Relaxed structures: In6Ga2PtO8

In In6Ga2PtO8, one Ga atom in 4 was replaced by Al, Zn or Pb. All runs used one cell of 34 atoms, in which the atoms and the lattice relaxed.

In6Ga2PtO8 (Fm-3m), relaxed in SG4 (VASP):
{"group": "Fm-3m", "cell": {"a": 10.025}, "sites": [["Ga", "8c", 0.25, 0.25, 0.25], ["In", "24e", 0, 0, 0.2532], ["O", "32f", 0.141, 0.141, 0.359], ["Pt", "4a", 0, 0, 0]]}

In6Ga2PtO8 (Fm-3m), relaxed in HISS (our DFT code):
{"group": "Fm-3m", "cell": {"a": 9.955}, "sites": [["Ga", "8c", 0.25, 0.25, 0.25], ["In", "24e", 0, 0, 0.2539], ["O", "32f", 0.1412, 0.1412, 0.3588], ["Pt", "4a", 0, 0, 0]]}

Al substituting for Ga in In6Ga2PtO8 (Fm-3m), 1 in 4, relaxed in r2SCAN (our DFT code):
{"group": "P-4m2", "cell": {"a": 7.078, "c": 10.01}, "sites": [["Al", "1a", 0, 0, 0], ["Ga", "1b", 0.5, 0.5, 0], ["Ga", "1c", 0.5, 0.5, 0.5], ["Ga", "1d", 0, 0, 0.5], ["In", "2g", 0, 0.5, 0.5042], ["In", "2g", 0, 0.5, 0.9969], ["In", "8l", 0.2452, 0.2526, 0.7512], ["O", "4j", 0, 0.2096, 0.8957], ["O", "4j", 0, 0.2168, 0.6097], ["O", "4k", 0.2812, 0.5, 0.8919], ["O", "4k", 0.2825, 0.5, 0.6094], ["Pt", "2g", 0, 0.5, 0.2505]]}

Al substituting for Ga in In6Ga2PtO8 (Fm-3m), 1 in 4, relaxed in PBEsol (our DFT code):
{"group": "P-4m2", "cell": {"a": 7.074, "c": 10.005}, "sites": [["Al", "1a", 0, 0, 0], ["Ga", "1b", 0.5, 0.5, 0], ["Ga", "1c", 0.5, 0.5, 0.5], ["Ga", "1d", 0, 0, 0.5], ["In", "2g", 0, 0.5, 0.504], ["In", "2g", 0, 0.5, 0.997], ["In", "8l", 0.2454, 0.2524, 0.7512], ["O", "4j", 0, 0.2104, 0.8954], ["O", "4j", 0, 0.2175, 0.6099], ["O", "4k", 0.2806, 0.5, 0.8916], ["O", "4k", 0.2819, 0.5, 0.6097], ["Pt", "2g", 0, 0.5, 0.2505]]}

Al substituting for Ga in In6Ga2PtO8 (Fm-3m), 1 in 4, relaxed in SG4 (VASP):
{"group": "P-4m2", "cell": {"a": 7.074, "c": 10.006}, "sites": [["Al", "1a", 0, 0, 0], ["Ga", "1b", 0.5, 0.5, 0], ["Ga", "1c", 0.5, 0.5, 0.5], ["Ga", "1d", 0, 0, 0.5], ["In", "2g", 0, 0.5, 0.5039], ["In", "2g", 0, 0.5, 0.9973], ["In", "8l", 0.2456, 0.2522, 0.7513], ["O", "4j", 0, 0.2103, 0.8955], ["O", "4j", 0, 0.2175, 0.61], ["O", "4k", 0.2805, 0.5, 0.8916], ["O", "4k", 0.2818, 0.5, 0.6098], ["Pt", "2g", 0, 0.5, 0.2505]]}

Al substituting for Ga in In6Ga2PtO8 (Fm-3m), 1 in 4, relaxed in r2SCAN+rVV10 (our DFT code):
{"group": "P-4m2", "cell": {"a": 7.056, "c": 9.979}, "sites": [["Al", "1a", 0, 0, 0], ["Ga", "1b", 0.5, 0.5, 0], ["Ga", "1c", 0.5, 0.5, 0.5], ["Ga", "1d", 0, 0, 0.5], ["In", "2g", 0, 0.5, 0.5042], ["In", "2g", 0, 0.5, 0.9969], ["In", "8l", 0.2453, 0.2526, 0.7512], ["O", "4j", 0, 0.21, 0.8956], ["O", "4j", 0, 0.2171, 0.6098], ["O", "4k", 0.2809, 0.5, 0.8918], ["O", "4k", 0.2823, 0.5, 0.6095], ["Pt", "2g", 0, 0.5, 0.2505]]}

Al substituting for Ga in In6Ga2PtO8 (Fm-3m), 1 in 4, relaxed in HISS (our DFT code):
{"group": "P-4m2", "cell": {"a": 7.026, "c": 9.938}, "sites": [["Al", "1a", 0, 0, 0], ["Ga", "1b", 0.5, 0.5, 0], ["Ga", "1c", 0.5, 0.5, 0.5], ["Ga", "1d", 0, 0, 0.5], ["In", "2g", 0, 0.5, 0.5045], ["In", "2g", 0, 0.5, 0.9968], ["In", "8l", 0.2451, 0.2528, 0.7512], ["O", "4j", 0, 0.2104, 0.8952], ["O", "4j", 0, 0.217, 0.6099], ["O", "4k", 0.2809, 0.5, 0.8917], ["O", "4k", 0.2822, 0.5, 0.6095], ["Pt", "2g", 0, 0.5, 0.2506]]}

Al substituting for Ga in In6Ga2PtO8 (Fm-3m), 1 in 4, relaxed in HSE06 (our DFT code):
{"group": "P-4m2", "cell": {"a": 7.071, "c": 10.0}, "sites": [["Al", "1a", 0, 0, 0], ["Ga", "1b", 0.5, 0.5, 0], ["Ga", "1c", 0.5, 0.5, 0.5], ["Ga", "1d", 0, 0, 0.5], ["In", "2g", 0, 0.5, 0.5043], ["In", "2g", 0, 0.5, 0.997], ["In", "8l", 0.2452, 0.2525, 0.7512], ["O", "4j", 0, 0.2099, 0.8955], ["O", "4j", 0, 0.2171, 0.61], ["O", "4k", 0.2807, 0.5, 0.8918], ["O", "4k", 0.2822, 0.5, 0.6096], ["Pt", "2g", 0, 0.5, 0.2506]]}

Zn substituting for Ga in In6Ga2PtO8 (Fm-3m), 1 in 4, spin-polarized, relaxed in r2SCAN (our DFT code):
{"group": "P-4m2", "cell": {"a": 7.09, "c": 10.066}, "sites": [["Ga", "1b", 0.5, 0.5, 0], ["Ga", "1c", 0.5, 0.5, 0.5], ["Ga", "1d", 0, 0, 0.5], ["In", "2g", 0, 0.5, 0.503], ["In", "2g", 0, 0.5, 0.9938], ["In", "8l", 0.2415, 0.2534, 0.7515], ["O", "4j", 0, 0.2177, 0.6062], ["O", "4j", 0, 0.2314, 0.8843], ["O", "4k", 0.2836, 0.5, 0.6093], ["O", "4k", 0.2881, 0.5, 0.8896], ["Pt", "2g", 0, 0.5, 0.2491], ["Zn", "1a", 0, 0, 0]]}

Zn substituting for Ga in In6Ga2PtO8 (Fm-3m), 1 in 4, spin-polarized, relaxed in PBEsol (our DFT code):
{"group": "P-4m2", "cell": {"a": 7.086, "c": 10.053}, "sites": [["Ga", "1b", 0.5, 0.5, 0], ["Ga", "1c", 0.5, 0.5, 0.5], ["Ga", "1d", 0, 0, 0.5], ["In", "2g", 0, 0.5, 0.5029], ["In", "2g", 0, 0.5, 0.994], ["In", "8l", 0.242, 0.2532, 0.7516], ["O", "4j", 0, 0.2182, 0.6066], ["O", "4j", 0, 0.231, 0.8846], ["O", "4k", 0.2829, 0.5, 0.6097], ["O", "4k", 0.2871, 0.5, 0.8895], ["Pt", "2g", 0, 0.5, 0.2491], ["Zn", "1a", 0, 0, 0]]}

Zn substituting for Ga in In6Ga2PtO8 (Fm-3m), 1 in 4, spin-polarized, relaxed in r2SCAN+rVV10 (our DFT code):
{"group": "P-4m2", "cell": {"a": 7.068, "c": 10.035}, "sites": [["Ga", "1b", 0.5, 0.5, 0], ["Ga", "1c", 0.5, 0.5, 0.5], ["Ga", "1d", 0, 0, 0.5], ["In", "2g", 0, 0.5, 0.5031], ["In", "2g", 0, 0.5, 0.9939], ["In", "8l", 0.2418, 0.2535, 0.7515], ["O", "4j", 0, 0.2179, 0.6064], ["O", "4j", 0, 0.2312, 0.8843], ["O", "4k", 0.2834, 0.5, 0.6095], ["O", "4k", 0.2878, 0.5, 0.8895], ["Pt", "2g", 0, 0.5, 0.2492], ["Zn", "1a", 0, 0, 0]]}

Zn substituting for Ga in In6Ga2PtO8 (Fm-3m), 1 in 4, spin-polarized, relaxed in HISS (our DFT code):
{"group": "P-4m2", "cell": {"a": 7.042, "c": 9.993}, "sites": [["Ga", "1b", 0.5, 0.5, 0], ["Ga", "1c", 0.5, 0.5, 0.5], ["Ga", "1d", 0, 0, 0.5], ["In", "2g", 0, 0.5, 0.5033], ["In", "2g", 0, 0.5, 0.9932], ["In", "8l", 0.241, 0.2536, 0.7514], ["O", "4j", 0, 0.2181, 0.606], ["O", "4j", 0, 0.2327, 0.8835], ["O", "4k", 0.2833, 0.5, 0.6093], ["O", "4k", 0.2883, 0.5, 0.8892], ["Pt", "2g", 0, 0.5, 0.249], ["Zn", "1a", 0, 0, 0]]}

Zn substituting for Ga in In6Ga2PtO8 (Fm-3m), 1 in 4, spin-polarized, relaxed in HSE06 (our DFT code):
{"group": "P-4m2", "cell": {"a": 7.088, "c": 10.056}, "sites": [["Ga", "1b", 0.5, 0.5, 0], ["Ga", "1c", 0.5, 0.5, 0.5], ["Ga", "1d", 0, 0, 0.5], ["In", "2g", 0, 0.5, 0.5031], ["In", "2g", 0, 0.5, 0.9933], ["In", "8l", 0.2412, 0.2534, 0.7514], ["O", "4j", 0, 0.218, 0.6062], ["O", "4j", 0, 0.2325, 0.8836], ["O", "4k", 0.2832, 0.5, 0.6093], ["O", "4k", 0.288, 0.5, 0.8893], ["Pt", "2g", 0, 0.5, 0.2489], ["Zn", "1a", 0, 0, 0]]}

Pb substituting for Ga in In6Ga2PtO8 (Fm-3m), 1 in 4, spin-polarized, relaxed in r2SCAN (our DFT code):
{"group": "P-4m2", "cell": {"a": 7.168, "c": 10.206}, "sites": [["Ga", "1b", 0.5, 0.5, 0], ["Ga", "1c", 0.5, 0.5, 0.5], ["Ga", "1d", 0, 0, 0.5], ["In", "2g", 0, 0.5, 0.4985], ["In", "2g", 0, 0.5, 0.9889], ["In", "8l", 0.2471, 0.2609, 0.744], ["O", "4j", 0, 0.2203, 0.5993], ["O", "4j", 0, 0.2664, 0.8598], ["O", "4k", 0.2846, 0.5, 0.6047], ["O", "4k", 0.2962, 0.5, 0.8868], ["Pb", "1a", 0, 0, 0], ["Pt", "2g", 0, 0.5, 0.2448]]}

Pb substituting for Ga in In6Ga2PtO8 (Fm-3m), 1 in 4, spin-polarized, relaxed in PBEsol (our DFT code):
{"group": "P-4m2", "cell": {"a": 7.16, "c": 10.196}, "sites": [["Ga", "1b", 0.5, 0.5, 0], ["Ga", "1c", 0.5, 0.5, 0.5], ["Ga", "1d", 0, 0, 0.5], ["In", "2g", 0, 0.5, 0.4981], ["In", "2g", 0, 0.5, 0.9895], ["In", "8l", 0.247, 0.2601, 0.744], ["O", "4j", 0, 0.2207, 0.6], ["O", "4j", 0, 0.2654, 0.8606], ["O", "4k", 0.2838, 0.5, 0.6051], ["O", "4k", 0.2951, 0.5, 0.8865], ["Pb", "1a", 0, 0, 0], ["Pt", "2g", 0, 0.5, 0.2447]]}

Pb substituting for Ga in In6Ga2PtO8 (Fm-3m), 1 in 4, spin-polarized, relaxed in r2SCAN+rVV10 (our DFT code):
{"group": "P-4m2", "cell": {"a": 7.142, "c": 10.171}, "sites": [["Ga", "1b", 0.5, 0.5, 0], ["Ga", "1c", 0.5, 0.5, 0.5], ["Ga", "1d", 0, 0, 0.5], ["In", "2g", 0, 0.5, 0.4985], ["In", "2g", 0, 0.5, 0.989], ["In", "8l", 0.2474, 0.2609, 0.7439], ["O", "4j", 0, 0.2205, 0.5995], ["O", "4j", 0, 0.266, 0.8599], ["O", "4k", 0.2841, 0.5, 0.6047], ["O", "4k", 0.2959, 0.5, 0.8866], ["Pb", "1a", 0, 0, 0], ["Pt", "2g", 0, 0.5, 0.2447]]}

Pb substituting for Ga in In6Ga2PtO8 (Fm-3m), 1 in 4, spin-polarized, relaxed in HISS (our DFT code):
{"group": "P-4m2", "cell": {"a": 7.12, "c": 10.13}, "sites": [["Ga", "1b", 0.5, 0.5, 0], ["Ga", "1c", 0.5, 0.5, 0.5], ["Ga", "1d", 0, 0, 0.5], ["In", "2g", 0, 0.5, 0.4989], ["In", "2g", 0, 0.5, 0.9879], ["In", "8l", 0.2461, 0.2612, 0.7442], ["O", "4j", 0, 0.221, 0.5987], ["O", "4j", 0, 0.2674, 0.8594], ["O", "4k", 0.2845, 0.5, 0.6049], ["O", "4k", 0.2969, 0.5, 0.8861], ["Pb", "1a", 0, 0, 0], ["Pt", "2g", 0, 0.5, 0.2447]]}

Pb substituting for Ga in In6Ga2PtO8 (Fm-3m), 1 in 4, spin-polarized, relaxed in HSE06 (our DFT code):
{"group": "P-4m2", "cell": {"a": 7.164, "c": 10.193}, "sites": [["Ga", "1b", 0.5, 0.5, 0], ["Ga", "1c", 0.5, 0.5, 0.5], ["Ga", "1d", 0, 0, 0.5], ["In", "2g", 0, 0.5, 0.4985], ["In", "2g", 0, 0.5, 0.9882], ["In", "8l", 0.2467, 0.2611, 0.7442], ["O", "4j", 0, 0.2208, 0.5992], ["O", "4j", 0, 0.2664, 0.8598], ["O", "4k", 0.2844, 0.5, 0.605], ["O", "4k", 0.2962, 0.5, 0.8864], ["Pb", "1a", 0, 0, 0], ["Pt", "2g", 0, 0.5, 0.2446]]}
